Sr5Pb3O8 (Imm2)

Sr5Pb3O8 was derived from PbO (Pca21) by replacing 62.5% of the Pb by Sr in an ordered pattern.

How was it computed?
The geometry is from r2SCAN+rVV10 (VASP, 520 eV cutoff) under symmetry constraints. Single-point runs followed with G0W0@PBEsol (VASP). Values from rev-vdW-DF2 (VASP) follow a separate relaxation.

Computing times, on virtual CPUs of a shared Intel Xeon server
Method | k-points | One run
r2SCAN+rVV10 (VASP) | 4×4×4 | 3.1 min on 8 CPUs
rev-vdW-DF2 (VASP) | 4×4×4 | 2.6 min on 8 CPUs
SCAN (VASP) | 4×4×4 | 8.4 min on 2 CPUs
TASK (VASP) | 4×4×4 | 4.7 min on 2 CPUs
HSE06 (VASP) | 3×3×3 | 11 min on 16 CPUs
G0W0@PBEsol (VASP) | 2×2×2 | 13 min on 16 CPUs
evGW0@PBEsol (VASP) | 2×2×2 | 19 min on 16 CPUs
One run is the wall time to compute the 16-atom cell from scratch, at fixed geometry with those k-points, plus any analysis of its bands, orbitals and charges, which differs between methods.

The cell's proportions changed by 23% as it relaxed. The G0W0@PBEsol gap is rough, as its basis and k-mesh aren't fully converged. Spin-orbit coupling is left out of the properties listed below, though the crystal holds Pb.

What does the calculation predict?
Band gap (eV): r2SCAN+rVV10 gives 1.72, G0W0@PBEsol gives 2.14, rev-vdW-DF2 gives 1.37
Formation energy (eV/atom): r2SCAN+rVV10 gives −2.383, rev-vdW-DF2 gives −2.321
Volume per atom (Å³): r2SCAN+rVV10 gives 17.35, rev-vdW-DF2 gives 17.51
Harmonic-mean electron mass (m_e): r2SCAN+rVV10 gives 0.774, rev-vdW-DF2 gives 0.693

In r2SCAN+rVV10 the gap is direct in this ordered cell; the valence edge is mainly O p and Pb s; the conduction edge is mainly Pb p. The self-consistent evGW0@PBEsol in the program VASP gives a band gap of 2.20 eV.

Where are the atoms?
data_Sr5Pb3O8
_symmetry_space_group_name_H-M 'Imm2'
_symmetry_Int_Tables_number 44
_cell_length_a 7.441
_cell_length_b 10.255
_cell_length_c 7.275
_cell_angle_alpha 90
_cell_angle_beta 90
_cell_angle_gamma 90
loop_
_atom_site_label
_atom_site_fract_x
_atom_site_fract_y
_atom_site_fract_z
O1 0.2912 0 0.7596
O2 0.2155 0 0.2727
O3 0 0.2539 0.9923
O4 0 0.2496 0.4917
Sr1 0.2481 0.2526 0.2453
Sr2 0.5 0 0.4868
Pb1 0 0 0.0111
Pb2 0 0.5 0.4859
Pb3 0 0 0.5024